Computed properties of SrCaPb2O6 (Pmc21)

SrCaPb2O6 was modelled from SrCaTi2O6 (Pmc21) by replacing Ti by Pb.

We optimised the atoms and lattice with plane-wave r2SCAN in our DFT code, keeping the symmetry. For comparison we relaxed it with the hybrid HSE06 (our DFT code) and PBEsol (our DFT code).

Computing times, on virtual CPUs of a shared Intel Xeon server
Method | k-points | One run
r2SCAN (our DFT code) | 3×4×4 | 3.1 min on 1 CPU
PBEsol (our DFT code) | 3×4×4 | 3.4 min on 1 CPU
r2SCAN+rVV10 (our DFT code) | 3×4×4 | 2 min on 2 CPUs
Hartree-Fock (VASP) | 2×2×2 | not given
HSE06 (our DFT code) | 2×3×3 | 2.1 min on 2 CPUs
One run is the wall time to compute the 20-atom cell from scratch, at fixed geometry with those k-points, plus any analysis of its bands, orbitals and charges, which differs between methods. Semilocal runs correct the energies, forces and stresses of HSE06 (our DFT code) for a coarse k-mesh, and a single run's time leaves them out.

Spin-orbit coupling is left out of the properties listed below, though the crystal holds Pb. The HSE06 k-mesh is coarse, which can put its gap about 0.05 eV off.

data_SrCaPb2O6
_symmetry_space_group_name_H-M 'Pmc21'
_symmetry_Int_Tables_number 26
_cell_length_a 8.271
_cell_length_b 5.763
_cell_length_c 5.969
_cell_angle_alpha 90
_cell_angle_beta 90
_cell_angle_gamma 90
loop_
_atom_site_label
_atom_site_fract_x
_atom_site_fract_y
_atom_site_fract_z
O1 0 0.152 0.5466
O2 0.5 0.3743 0.453
O3 0.1995 0.4445 0.2117
O4 0.3163 0.0555 0.8153
Ca1 0.5 0.2364 0.0709
Pb1 0.2555 0.7488 0.0138
Sr1 0 0.7339 0.4583

At 0 K, r2SCAN finds no imaginary vibration at the zone centre.

Property | Method and value
Band gap (eV) | r2SCAN gives 1.11, HSE06 gives 1.59, PBEsol gives 0.96
Formation energy (eV/atom) | r2SCAN gives −1.937, HSE06 gives −1.710, PBEsol gives −1.806
Volume per atom (Å³) | r2SCAN gives 14.23, HSE06 gives 14.06, PBEsol gives 14.17
Bulk modulus (GPa) | HSE06 gives 132
Harmonic-mean electron mass (m_e) | r2SCAN gives 0.507, HSE06 gives 0.417

In r2SCAN the gap is direct; the valence edge is mainly O p; the conduction edge is mainly O p and Pb s. Hartree-Fock typically makes a semiconductor's gap 5.9 eV too wide. Hartree-Fock in the program VASP disagrees on the band gap, giving 8.13 eV.